Na2MgZrS4 (P2/m)

Na2MgZrS4 was built from Na2MgZrSe4 (P2/m) by replacing Se by S.

r2SCAN: meta-GGA DFT (our DFT code), gave the structure
HSE06: hybrid DFT (our DFT code), at the r2SCAN geometry
PBEsol: plane-wave DFT (our DFT code), relaxed for itself
SevenNet-l3i5: machine-learned potential, relaxed for itself

Computing times, on virtual CPUs of a shared AMD EPYC server
Method | k-points | One run
r2SCAN (our DFT code) | 4×7×4 | 40 s on 1 CPU
PBEsol (our DFT code) | 4×7×4 | 22 s on 1 CPU
r2SCAN+D3(BJ) (our DFT code) | 4×7×4 | 50 s on 1 CPU
MS0 (VASP) | 4×7×4 | not given
DSH (VASP) | 2×4×2 | not given
HSE06 (our DFT code) | 2×4×2 | 30 s on 1 CPU
SevenNet-l3i5 | n/a | under 1 s on 1 CPU
One run is the wall time to compute the 8-atom cell from scratch, at fixed geometry with those k-points, plus any analysis of its bands, orbitals and charges, which differs between methods. One run of DSH (VASP) leaves out the run for its permittivity.

The formation energy's elemental references include the S8 molecule.

Band gap (eV): r2SCAN gives 1.44, HSE06 gives 2.00, PBEsol gives 1.01
Formation energy (eV/atom): r2SCAN gives −1.717, PBEsol gives −1.489, SevenNet-l3i5 gives −1.442
Volume per atom (Å³): r2SCAN gives 20.13, PBEsol gives 19.78, SevenNet-l3i5 gives 20.55
Mean static permittivity: r2SCAN gives 21.2
Bulk modulus (GPa): PBEsol gives 53, SevenNet-l3i5 gives 50
Harmonic-mean electron mass (m_e): r2SCAN gives 0.592, PBEsol gives 0.520

In r2SCAN the gap is direct; the valence edge is mainly S p; the conduction edge is mainly Zr d. The hybrid DSH in the program VASP disagrees on the band gap, giving 2.61 eV.

At 0 K, r2SCAN finds no imaginary vibration at the zone centre.

The crystal is monoclinic (P2/m). Its primitive cell in extended XYZ format, in Å:
8
Lattice="-2.0273 6.1866 0 0 0 3.7709 6.9085 -0.015 0" pbc="T T T"
Na 0 0 0
Na -1.014 3.093 1.885
Mg 3.454 -0.008 1.885
S 4.443 1.498 0
S 0.438 4.673 0
S 1.391 1.639 1.885
S 3.49 4.532 1.885
Zr 2.441 3.086 0

Na has 6 S at 2.81 to 2.89 Å; Mg has 6 S at 2.61 to 2.64 Å; Zr has 6 S at 2.56 to 2.60 Å.